Relaxed structures: Zr2Zn3

One point defect at a time was put into Zr2Zn3: Zr vacancy; Zr interstitial. The perfect cell has 30 atoms. Its lattice was held, and the atoms relaxed.

Zr2Zn3 (P4/mbm), relaxed in r2SCAN+SOC:
{"group": "P4/mbm", "cell": {"a": 6.516, "c": 4.186}, "sites": [["Zn", "2b", 0, 0, 0.5], ["Zn", "4h", 0.1336, 0.3664, 0.5], ["Zr", "4g", 0.1707, 0.6707, 0]]}

A neutral Zr vacancy in Zr2Zn3 (P4/mbm), 30-atom cell, relaxed in r2SCAN:
{"group": "Amm2", "cell": {"a": 12.558, "b": 9.216, "c": 9.216}, "sites": [["Zn", "2b", 0.5, 0, 0.131], ["Zn", "2b", 0.5, 0, 0.8661], ["Zn", "4c", 0.1417, 0, 0.8424], ["Zn", "4c", 0.1655, 0, 0.1257], ["Zn", "4e", 0.5, 0.1349, 0.5007], ["Zn", "4e", 0.5, 0.2489, 0.2494], ["Zn", "8f", 0.1653, 0.1306, 0.5084], ["Zn", "8f", 0.1692, 0.242, 0.2541], ["Zr", "2a", 0, 0, 0.3317], ["Zr", "4c", 0.3331, 0, 0.6715], ["Zr", "4c", 0.3342, 0, 0.3304], ["Zr", "4d", 0, 0.1738, 0.0124], ["Zr", "8f", 0.3309, 0.1696, 0.9965]]}

A neutral Zr vacancy in Zr2Zn3 (P4/mbm), 30-atom cell, relaxed in PBEsol:
{"group": "Amm2", "cell": {"a": 12.419, "b": 9.154, "c": 9.154}, "sites": [["Zn", "2b", 0.5, 0, 0.1329], ["Zn", "2b", 0.5, 0, 0.8677], ["Zn", "4c", 0.1269, 0, 0.8245], ["Zn", "4c", 0.1655, 0, 0.1222], ["Zn", "4e", 0.5, 0.1348, 0.5019], ["Zn", "4e", 0.5, 0.2489, 0.2506], ["Zn", "8f", 0.1649, 0.1305, 0.5117], ["Zn", "8f", 0.1708, 0.2399, 0.2563], ["Zr", "2a", 0, 0, 0.3315], ["Zr", "4c", 0.3329, 0, 0.6738], ["Zr", "4c", 0.3329, 0, 0.332], ["Zr", "4d", 0, 0.1744, 0.0133], ["Zr", "8f", 0.3305, 0.1699, 0.9973]]}

A neutral Zr vacancy in Zr2Zn3 (P4/mbm), 30-atom cell, relaxed in r2SCAN+SOC:
{"group": "Amm2", "cell": {"a": 12.557, "b": 9.216, "c": 9.216}, "sites": [["Zn", "2b", 0.5, 0, 0.131], ["Zn", "2b", 0.5, 0, 0.8662], ["Zn", "4c", 0.1418, 0, 0.8423], ["Zn", "4c", 0.1655, 0, 0.1257], ["Zn", "4e", 0.5, 0.1349, 0.5006], ["Zn", "4e", 0.5, 0.2489, 0.2494], ["Zn", "8f", 0.1652, 0.1306, 0.5085], ["Zn", "8f", 0.1693, 0.242, 0.2541], ["Zr", "2a", 0, 0, 0.3316], ["Zr", "4c", 0.3332, 0, 0.6715], ["Zr", "4c", 0.3341, 0, 0.3303], ["Zr", "4d", 0, 0.1738, 0.0123], ["Zr", "8f", 0.3308, 0.1696, 0.9965]]}

A neutral Zr interstitial in Zr2Zn3 (P4/mbm), 30-atom cell, relaxed in r2SCAN:
{"group": "P4/m", "cell": {"a": 6.516, "c": 12.558}, "sites": [["Zn", "1b", 0, 0, 0.5], ["Zn", "1d", 0.5, 0.5, 0.5], ["Zn", "2g", 0, 0, 0.2374], ["Zn", "2h", 0.5, 0.5, 0.1759], ["Zn", "4k", 0.1289, 0.6389, 0.5], ["Zn", "8l", 0.116, 0.6591, 0.1654], ["Zr", "1a", 0, 0, 0], ["Zr", "4j", 0.203, 0.3854, 0], ["Zr", "8l", 0.1799, 0.3459, 0.3357]]}

A neutral Zr interstitial in Zr2Zn3 (P4/mbm), 30-atom cell, relaxed in PBEsol:
{"group": "P4/m", "cell": {"a": 6.473, "c": 12.419}, "sites": [["Zn", "1b", 0, 0, 0.5], ["Zn", "1d", 0.5, 0.5, 0.5], ["Zn", "2g", 0, 0, 0.244], ["Zn", "2h", 0.5, 0.5, 0.1761], ["Zn", "4k", 0.1285, 0.6406, 0.5], ["Zn", "8l", 0.1144, 0.6626, 0.1652], ["Zr", "1a", 0, 0, 0], ["Zr", "4j", 0.2036, 0.3883, 0], ["Zr", "8l", 0.1816, 0.351, 0.3352]]}

A neutral Zr interstitial in Zr2Zn3 (P4/mbm), 30-atom cell, relaxed in r2SCAN+SOC:
{"group": "P4/m", "cell": {"a": 6.516, "c": 12.557}, "sites": [["Zn", "1b", 0, 0, 0.5], ["Zn", "1d", 0.5, 0.5, 0.5], ["Zn", "2g", 0, 0, 0.2374], ["Zn", "2h", 0.5, 0.5, 0.1759], ["Zn", "4k", 0.1289, 0.6389, 0.5], ["Zn", "8l", 0.1159, 0.6591, 0.1654], ["Zr", "1a", 0, 0, 0], ["Zr", "4j", 0.203, 0.3855, 0], ["Zr", "8l", 0.1799, 0.3458, 0.3356]]}
